Relaxed structures: SnZnSeTe

Films of SnZnSeTe with (11-20) faces were cut to different thicknesses. Each has the bulk's composition, and bare surfaces. Indices refer to the conventional cell of the ordered crystal (R3m). The in-plane lattice was held at the bulk's, and all atoms relaxed.

SnZnSeTe (R3m), relaxed in PBEsol:
{"group": "R3m", "cell": {"a": 4.067, "c": 20.672}, "sites": [["Se", "3a", 0, 0, 0.7414], ["Sn", "3a", 0, 0, 0.9756], ["Te", "3a", 0, 0, 0.2193], ["Zn", "3a", 0, 0, 0.4588]]}

The (11-20) surface of SnZnSeTe (R3m), 4.1 Å film, relaxed in PBEsol:
8
Lattice="7.3051 0.0039 0 -2.268 6.6695 0 0 0 15.0355" pbc="T T F"
Te 3.86 5.299 6.277
Sn -1.139 3.417 6.519
Se 1.518 1.423 6.596
Zn 2.193 3.626 7.309
Zn 3.327 0.291 7.726
Se 0.384 4.758 8.44
Sn -0.005 0.083 8.517
Te 4.994 1.964 8.758

The (11-20) surface of SnZnSeTe (R3m), 6.1 Å film, relaxed in PBEsol:
12
Lattice="7.3051 0.0039 0 -2.268 6.6695 0 0 0 17.0709" pbc="T T F"
Sn 5.922 4 6.382
Te 3.127 4.953 6.422
Se 1.839 1.484 6.604
Zn 3.705 0.115 7.069
Sn 0.325 0.217 8.535
Te 5.199 2.05 8.535
Zn 2.382 3.186 8.535
Se 0.218 4.74 8.535
Zn 3.705 0.115 10.002
Se 1.839 1.484 10.467
Te 3.127 4.953 10.649
Sn 5.922 4 10.689

The (11-20) surface of SnZnSeTe (R3m), 8.1 Å film, relaxed in PBEsol:
16
Lattice="7.3051 0.0039 0 -2.268 6.6695 0 0 0 19.1064" pbc="T T F"
Te 3.888 5.324 5.945
Se 1.55 1.488 6.109
Sn -1.153 3.402 6.173
Zn 2.24 3.626 6.92
Zn 3.238 0.267 7.283
Se 0.398 4.738 8.079
Sn 0.041 0.131 8.185
Te 4.931 1.885 8.382
Te 3.797 5.22 10.725
Sn -1.093 3.466 10.921
Se 1.532 1.403 11.028
Zn 2.104 3.601 11.823
Zn 3.374 0.291 12.187
Sn -0.019 0.067 12.934
Se 0.416 4.823 12.998
Te 5.022 1.989 13.162

The (11-20) surface of SnZnSeTe (R3m), 10.2 Å film, relaxed in PBEsol:
20
Lattice="7.3051 0.0039 0 -2.268 6.6695 0 0 0 21.1419" pbc="T T F"
Te 3.867 5.223 5.747
Sn -1.124 3.343 6.018
Se 1.436 1.464 6.248
Zn 2.197 3.638 6.802
Se 0.333 4.801 7.846
Zn 2.861 0.581 7.948
Sn 4.788 6.586 8.144
Te 4.992 2.037 8.435
Zn 4.497 0.387 10.571
Se 2.057 0.51 10.571
Sn -0.779 4.439 10.571
Te 3.43 4.816 10.571
Te 4.992 2.037 12.707
Sn 4.788 6.586 12.998
Zn 2.861 0.581 13.194
Se 0.333 4.801 13.296
Zn 2.197 3.638 14.34
Se 1.436 1.464 14.893
Sn -1.124 3.343 15.124
Te 3.867 5.223 15.395
